Ga3AlNSb3 (R3m)

Ga3AlNSb3 was derived from Ga3AlNAs3 (R3m; itself made from GaAs by substitution) by replacing As by Sb.

How was it computed?
VASP relaxed the cell in r2SCAN, with PBE PAW potentials (N, Al, Ga_d, Sb), a 520 eV cutoff, Gaussian smearing of 0.1 eV. A copy was also relaxed with PBEsol (VASP) and the machine-learned potential PET-MAD-S 1.6.

Computing times, on virtual CPUs of a shared Intel Xeon server
Method | k-points | One run
r2SCAN (VASP) | 10×10×10 | 3.4 min on 8 CPUs
PBEsol (VASP) | 10×10×10 | 2.8 min on 4 CPUs
MVS (VASP) | 10×10×10 | 9.4 min on 2 CPUs
LAK (VASP) | 10×10×10 | 4.2 min on 16 CPUs
PET-MAD-S 1.6 | n/a | under 1 s on 1 CPU
One run is the wall time to compute the 8-atom cell from scratch, at fixed geometry with those k-points, plus any analysis of its bands, orbitals and charges, which differs between methods.

A machine-learned potential finds that this structure, once disturbed, distorts and gains at least 139 meV per atom. Optical values are for the mean permittivity over polarisations, from direct transitions, broadened by 0.1 eV or more, and lack excitons, local fields and phonons. They have a k-mesh of their own (14×14×14), which can leave them a few per cent off. Free electrons have Gaussian fillings of 0.2 eV here, and an assumed damping of 0.1 eV. In tests on known metals, the reflectance of orange or red light was typically 5 points off, but up to 30 in coloured ones such as copper and gold. In tests on known crystals, the index and extinction at 193 nm were typically 0.1 off, and at times 0.6.

What does the calculation predict?
Property | Method and value
Formation energy (eV/atom) | r2SCAN gives 0.056, PBEsol gives 0.128, PET-MAD-S 1.6 gives 0.048
Volume per atom (Å³) | r2SCAN gives 24.73, PBEsol gives 24.44, PET-MAD-S 1.6 gives 24.63
Reflectance at 589 nm (%) | r2SCAN gives 32.5, PBEsol gives 38.8
Refractive index at 589 nm | r2SCAN gives 3.53, PBEsol gives 4.03
Extinction coefficient at 193 nm | r2SCAN gives 2.32, PBEsol gives 2.29

It has no band gap in r2SCAN.

What is known of its stability?
At 0 K, PET-MAD-S 1.6 finds it unstable, with imaginary vibration at the zone centre (down to 58i cm⁻¹). In r2SCAN it is unstable against its elements.

Where are the atoms?
The crystal is trigonal (R3m). Its primitive cell in fractional coordinates:
a, b, c = 4.118, 4.118, 13.675 Å; α, β, γ = 98.66°, 98.66°, 60°
N 0.4393 0.4393 0.318
Al 0.0035 0.0035 0.0106
Ga 0.2455 0.2455 0.7365
Ga 0.4868 0.4868 0.4605
Ga 0.7613 0.7613 0.2838
Sb 0.9375 0.9375 0.8124
Sb 0.1807 0.1807 0.5421
Sb 0.6954 0.6954 0.0861